Relaxed structures: SrRu2GeAs

The Ge and As atoms of SrRu2GeAs were arranged in different patterns on the sites that they share. All patterns used one cell of 15 atoms with 6 of these sites, and the atoms and the lattice relaxed.

SrRu2GeAs (Fmm2), I4mm order, relaxed in r2SCAN (VASP):
{"group": "Fmm2", "cell": {"a": 6.018, "b": 6.019, "c": 10.632}, "sites": [["As", "4a", 0, 0, 0.3602], ["Ge", "4a", 0, 0, 0.6413], ["Ru", "8b", 0.25, 0.25, 0.2518], ["Sr", "4a", 0, 0, 0.9999]]}

SrRu2GeAs (started in Fmm2), I4mm order, relaxed in PBEsol (Quantum ESPRESSO) (doubtful: it relaxed to a cell whose proportions differ from the given one's by over 8%):
{"group": "I4mm", "cell": {"a": 4.231, "c": 10.429}, "sites": [["As", "2a", 0, 0, 0.3636], ["Ge", "2a", 0, 0, 0.6378], ["Ru", "4b", 0, 0.5, 0.2517], ["Sr", "2a", 0, 0, 0]]}

SrRu2GeAs (Fmm2), Fmm2 order, relaxed in PBEsol (Quantum ESPRESSO) (doubtful: it relaxed to a cell whose proportions differ from the given one's by over 8%):
{"group": "Fmm2", "cell": {"a": 5.987, "b": 17.959, "c": 10.431}, "sites": [["As", "4a", 0, 0, 0.3022], ["As", "8c", 0, 0.1668, 0.5303], ["Ge", "4a", 0, 0, 0.027], ["Ge", "8c", 0, 0.1665, 0.8049], ["Ru", "8b", 0.25, 0.25, 0.418], ["Ru", "16e", 0.2469, 0.0834, 0.4164], ["Sr", "4a", 0, 0, 0.6661], ["Sr", "8c", 0, 0.1666, 0.1664]]}

SrRu2GeAs (Cm), relaxed in PBEsol (Quantum ESPRESSO) (doubtful: it relaxed to a cell whose proportions differ from the given one's by over 8%):
{"group": "Cm", "cell": {"a": 10.464, "b": 5.985, "c": 10.384, "beta": 120.24}, "sites": [["As", "2a", 0.025, 0, 0.3325], ["As", "2a", 0.198, 0.5, 0.6689], ["As", "2a", 0.306, 0, 0.332], ["Ge", "2a", 0.1329, 0.5, 0.999], ["Ge", "2a", 0.3649, 0, 0.9988], ["Ge", "2a", 0.4728, 0.5, 0.6687], ["Ru", "4b", 0.0004, 0.2517, 0.4998], ["Ru", "4b", 0.1672, 0.2516, 0.8333], ["Ru", "4b", 0.3331, 0.2501, 0.1669], ["Sr", "2a", 0.0001, 0, 0.001], ["Sr", "2a", 0.1666, 0.5, 0.3339], ["Sr", "2a", 0.3323, 0, 0.6652]]}
